Crystal record: Ag4PtAu (P-3m1)

This crystal was modelled from Rh2Pd (P-3m1) by replacing Pd by Au, then replacing Rh by Ag, then making a 1 + 1 superlattice of Au and Pt (0001) planes ({111} on the underlying cubic axes).

Method
VASP relaxed the cell in r2SCAN, with PBE PAW potentials (Ag, Pt, Au), a 450 eV cutoff, Gaussian smearing of 0.1 eV. That geometry also served for the hybrid HSE06 (VASP). A copy was also relaxed with PBEsol (VASP) and the machine-learned potential PET-MAD-S 1.6.

Computing times, on virtual CPUs of a shared Intel Xeon server
Method | k-points | One run
r2SCAN (VASP) | 14×14×3 | not given
r2SCAN (GPAW) | 14×14×3 | 3.3 min on 4 CPUs
PBEsol (VASP) | 14×14×3 | not given
SCAN+rVV10 (VASP) | 14×14×3 | not given
r2SCAN (Quantum ESPRESSO) | 14×14×3 | not given
HSE06 (VASP) | 14×14×4 | not given
HSEsol (VASP) | 14×14×4 | not given
PET-MAD-S 1.6 | n/a | under 1 s on 1 CPU
One run is the wall time to compute the 6-atom cell from scratch, at fixed geometry with those k-points, plus any analysis of its bands, orbitals and charges, which differs between methods. HSE06 (VASP) takes its exact exchange from every second k-point along each axis. HSEsol (VASP) takes its exact exchange from every second k-point along each axis.

HSE06 tends to make a metal's bands too wide and its moments too large, so a GGA is often nearer to measurement. The density of states is a broadened average over interpolated bands, and can be 20% or more from the value at the Fermi level itself.

Structure
data_Ag4PtAu
_symmetry_space_group_name_H-M 'P-3m1'
_symmetry_Int_Tables_number 164
_cell_length_a 2.866
_cell_length_b 2.866
_cell_length_c 14.204
_cell_angle_alpha 90
_cell_angle_beta 90
_cell_angle_gamma 120
loop_
_atom_site_label
_atom_site_fract_x
_atom_site_fract_y
_atom_site_fract_z
Ag1 0.6667 0.3333 0.164
Ag2 0.3333 0.6667 0.3303
Pt1 0 0 0
Au1 0 0 0.5

Properties
Formation energy (eV/atom): r2SCAN gives −0.042, PBEsol gives −0.028, PET-MAD-S 1.6 gives −0.035
Volume per atom (Å³): r2SCAN gives 16.84, PBEsol gives 16.26, PET-MAD-S 1.6 gives 16.97
Bulk modulus (GPa): PET-MAD-S 1.6 gives 116
Density of states within 0.4 eV of E_F (states/eV per atom): r2SCAN gives 0.30, HSE06 gives 0.25, PBEsol gives 0.31

It has no band gap in r2SCAN. It has none in HSE06 or HSEsol either.

Stability
At 0 K, PBEsol finds no imaginary vibration at the zone centre.